Relaxed structures: La4BiAsSe2

One point defect at a time was put into La4BiAsSe2: La vacancy (next to 1 As, 2 Bi and 3 Se); As interstitial; La interstitial. The perfect cell has 32 atoms. Its lattice was held, and the atoms relaxed.

A neutral La vacancy (next to 1 As, 2 Bi and 3 Se) in La4BiAsSe2 (P2/m), 32-atom cell, relaxed in r2SCAN:
31
Lattice="0 -8.8774 0 5.0499 4.4387 7.2933 -10.2335 0 7.2874" pbc="T T T"
La -2.542 -4.461 1.885
La 1.287 -2.219 1.912
La -2.542 0.022 1.885
As -1.296 -2.219 3.628
As -1.403 -6.658 3.691
Se 2.562 -4.406 3.707
Se 2.562 -0.033 3.707
La -0.032 -4.48 5.311
La -3.883 -2.219 5.344
La -0.032 0.041 5.311
La -3.901 -6.658 5.364
Se -6.334 -6.658 7.214
Bi -2.601 -4.432 7.277
Se -6.416 -2.219 7.288
Se 1.205 -2.219 7.261
Bi -2.601 -0.007 7.277
Se 1.223 2.219 7.267
Bi -10.157 -8.79 7.387
Bi -10.157 -4.526 7.387
La -5.216 -4.465 9.181
La -1.333 -2.219 9.201
La -5.216 0.026 9.181
La -1.336 2.219 9.199
Se -0.082 -4.44 10.911
As -3.902 -2.219 10.904
Se -0.082 0.001 10.911
As -3.903 2.219 10.929
La -2.632 -4.432 12.701
La -6.416 -2.219 12.722
La -2.632 -0.007 12.701
La -6.428 2.219 12.711

A neutral La vacancy (next to 1 As, 2 Bi and 3 Se) in La4BiAsSe2 (P2/m), 32-atom cell, relaxed in PBEsol:
31
Lattice="0 -8.7541 0 4.9665 4.377 7.1879 -10.0762 0 7.1902" pbc="T T T"
La -2.526 -4.394 1.854
La 1.284 -2.189 1.898
La -2.526 0.017 1.854
As -1.37 -6.566 3.626
Se 2.518 -4.373 3.648
As -1.28 -2.189 3.576
Se 2.518 -0.004 3.648
La -0.022 -4.415 5.243
La -0.022 0.038 5.243
La -3.855 -6.566 5.276
La -3.842 -2.189 5.262
Se -6.25 -6.566 7.122
Bi -2.568 -4.372 7.171
Se -6.32 -2.189 7.185
Se 1.179 -2.189 7.152
Bi -2.568 -0.005 7.171
Se 1.201 2.189 7.164
Bi -9.98 -8.63 7.318
Bi -9.98 -4.501 7.318
La -5.151 -4.403 9.049
La -5.151 0.026 9.049
La -1.304 -2.189 9.07
La -1.305 2.189 9.07
As -3.849 -2.189 10.749
Se -0.089 -4.377 10.755
Se -0.089 0 10.755
As -3.847 2.189 10.779
La -2.58 -4.371 12.522
La -6.343 -2.189 12.53
La -2.58 -0.006 12.522
La -6.33 2.189 12.555

A neutral As interstitial in La4BiAsSe2 (P2/m), 32-atom cell, relaxed in r2SCAN:
33
Lattice="0 -8.8774 0 5.0499 4.4387 7.2933 -10.2335 0 7.2874" pbc="T T T"
La 1.245 -6.658 1.909
La -2.557 -4.447 1.92
La 1.242 -2.219 1.929
La -2.557 0.008 1.92
As -1.282 -6.658 3.648
As -1.296 -2.219 3.625
Se -5.095 -4.451 3.672
Se -5.095 0.012 3.672
La -3.835 -6.658 5.403
La 0.023 -4.447 5.365
La -3.87 -2.219 5.362
La 0.023 0.008 5.365
Se -6.745 -6.658 7.172
Bi -2.454 -4.266 7.229
Bi -2.454 -0.173 7.229
Bi 5.013 -4.441 7.292
Se -6.444 -2.219 7.261
Se 1.269 -2.219 7.311
Bi 5.013 0.002 7.292
Se 1.278 2.219 7.288
As -3.836 2.219 8.284
La -5.192 -4.359 9.18
La -5.192 -0.08 9.18
La -1.209 2.219 9.202
La -1.285 -2.219 9.253
Se -7.713 -4.437 10.911
As -3.886 -2.219 10.946
Se -7.713 -0.002 10.911
As -3.905 2.219 11.157
La -6.457 2.219 12.636
La -2.657 -4.443 12.67
La -6.491 -2.219 12.653
La -2.657 0.004 12.67

A neutral As interstitial in La4BiAsSe2 (P2/m), 32-atom cell, relaxed in PBEsol:
33
Lattice="0 -8.7541 0 4.9665 4.377 7.1879 -10.0762 0 7.1902" pbc="T T T"
La 1.228 -6.566 1.887
La -2.521 -4.391 1.897
La 1.224 -2.189 1.906
La -2.521 0.014 1.897
As -1.265 -6.566 3.617
Se -5.001 -4.399 3.636
Se 2.456 -4.378 3.571
As -1.287 -2.189 3.601
Se -5.001 0.022 3.636
Se 2.456 0.001 3.571
La -3.806 -6.566 5.3
La 0.031 -4.382 5.304
La -3.864 -2.189 5.277
La 0.031 0.005 5.304
Se -6.585 -6.566 7.087
Se -6.376 -2.189 7.135
Bi 4.937 -4.38 7.165
Bi -2.458 -4.216 7.165
Se 1.23 -2.189 7.212
Bi -2.458 -0.161 7.165
Bi 4.937 0.003 7.165
Se 1.286 2.189 7.173
As -3.672 2.189 8.231
La -5.185 -4.281 9.036
La -5.185 -0.096 9.036
La -1.058 2.189 9.103
La -1.236 -2.189 9.167
As -3.852 -2.189 10.771
As -3.854 2.189 10.924
La -6.39 2.189 12.434
La -2.602 -4.371 12.473
La -6.42 -2.189 12.46
La -2.602 -0.006 12.473

A neutral La interstitial in La4BiAsSe2 (P2/m), 32-atom cell, relaxed in r2SCAN:
33
Lattice="0 -8.8774 0 5.0499 4.4387 7.2933 -10.2335 0 7.2874" pbc="T T T"
La 1.288 -6.658 1.939
La -2.558 -4.428 1.902
La -2.558 -0.011 1.902
La 1.307 -2.219 1.957
As -1.187 -6.658 3.603
Se -5.084 -4.44 3.638
As -1.252 -2.219 3.641
Se -5.084 0.001 3.638
Se 2.453 -4.45 3.714
Se 2.453 0.011 3.714
La -3.697 -6.658 5.075
La -3.856 -2.219 5.273
La -0.018 -4.42 5.382
La -0.018 -0.019 5.382
Se -6.869 -6.658 7.065
Se -6.435 -2.219 7.227
Se 1.291 2.219 7.224
Bi -10.217 -4.423 7.286
Bi -2.565 -4.348 7.299
Se 1.268 -2.219 7.257
Bi -2.565 -0.091 7.299
Bi -10.217 -0.016 7.286
La -4.354 -6.658 8.246
La -1.047 2.219 9.217
La -1.186 -2.219 9.251
La -5.278 -4.015 9.419
La -5.278 -0.424 9.419
As -3.844 2.219 11.038
As -3.713 -2.219 11.079
La -2.581 0.059 12.645
La -6.437 2.219 12.62
La -2.581 4.38 12.645
La -6.454 -2.219 12.651

A neutral La interstitial in La4BiAsSe2 (P2/m), 32-atom cell, relaxed in PBEsol:
33
Lattice="0 -8.7541 0 4.9665 4.377 7.1879 -10.0762 0 7.1902" pbc="T T T"
La 1.28 -6.566 1.939
La -2.519 -4.365 1.861
La 1.29 -2.189 1.937
La -2.519 -0.012 1.861
As -1.183 -6.566 3.553
Se -4.995 -4.374 3.574
As -1.247 -2.189 3.595
Se -4.995 -0.003 3.574
Se 2.427 -4.378 3.66
Se 2.427 0.001 3.66
La -3.66 -6.566 5.018
La -3.829 -2.189 5.206
La -0.002 -4.358 5.315
La -0.002 -0.019 5.315
Se -6.823 -6.566 6.96
Se 1.265 2.189 7.134
Bi -10.041 -4.363 7.186
Bi -2.523 -4.274 7.194
Se -6.335 -2.189 7.15
Se 1.241 -2.189 7.17
Bi -2.523 -0.103 7.194
Bi -10.041 -0.014 7.186
La -4.313 -6.566 8.08
La -1.164 -2.189 9.132
La -1.062 2.189 9.083
La -5.182 -3.984 9.286
La -5.182 -0.393 9.286
As -3.672 -2.189 10.942
As -3.809 2.189 10.855
La -6.363 2.189 12.45
La -6.379 -2.189 12.497
La -2.518 0.075 12.465
La -2.518 4.302 12.465
